Ta2NbTe6 (C2/m)

The starting structure is that of TaTe2 (C2/m), with 1/3 of the Ta replaced by Nb in one ordered arrangement.

The geometry is from PBEsol (420 eV cutoff) under symmetry constraints. Values from the machine-learned potential PET-MAD-S 1.6 follow a separate relaxation.

Computing times, on virtual CPUs of a shared Intel Xeon (Granite Rapids) server
Method | k-points | One run
PBEsol | 8×8×4 | 2.5 min on 2 CPUs
r2SCAN | 8×8×4 | 4 min on 1 CPU
PET-MAD-S 1.6 | n/a | under 1 s on 1 CPU
One run is the wall time to compute the 9-atom cell from scratch, at fixed geometry with those k-points, plus any analysis of its bands, orbitals and charges, which differs between methods.

The density of states is a broadened average over interpolated bands, and can be 20% or more from the value at the Fermi level itself.

Property | Method and value
Formation energy (eV/atom) | PBEsol gives −0.421, PET-MAD-S 1.6 gives −0.480
Volume per atom (Å³) | PBEsol gives 25.51, PET-MAD-S 1.6 gives 28.40
Bulk modulus (GPa) | PET-MAD-S 1.6 gives 25
Density of states at E_F (states/eV per atom) | PBEsol gives 0.39
Highest phonon at Γ (cm⁻¹) | PBEsol gives 247, PET-MAD-S 1.6 gives 239

It has no band gap in PBEsol, and the states at the Fermi level are mainly Te p, Ta d and Nb d.

At 0 K, PBEsol finds no imaginary vibration at the zone centre, though PET-MAD-S 1.6 finds it unstable, with imaginary vibration in a supercell of 72 atoms (down to 61i cm⁻¹).

The crystal is monoclinic (C2/m). Its primitive cell in POSCAR format:
Ta2NbTe6
1.0
0 -3.6075 0
-7.293 1.8037 -0.1115
3.4345 0 -8.6743
Nb Te Ta
1 6 2
Direct
0 0 0
0.3491 0.6981 0.9886
0.6509 0.3019 0.0114
0.7034 0.4068 0.619
0.2966 0.5932 0.381
0.0021 0.0042 0.3084
0.9979 0.9958 0.6916
0.3623 0.7245 0.7114
0.6377 0.2755 0.2886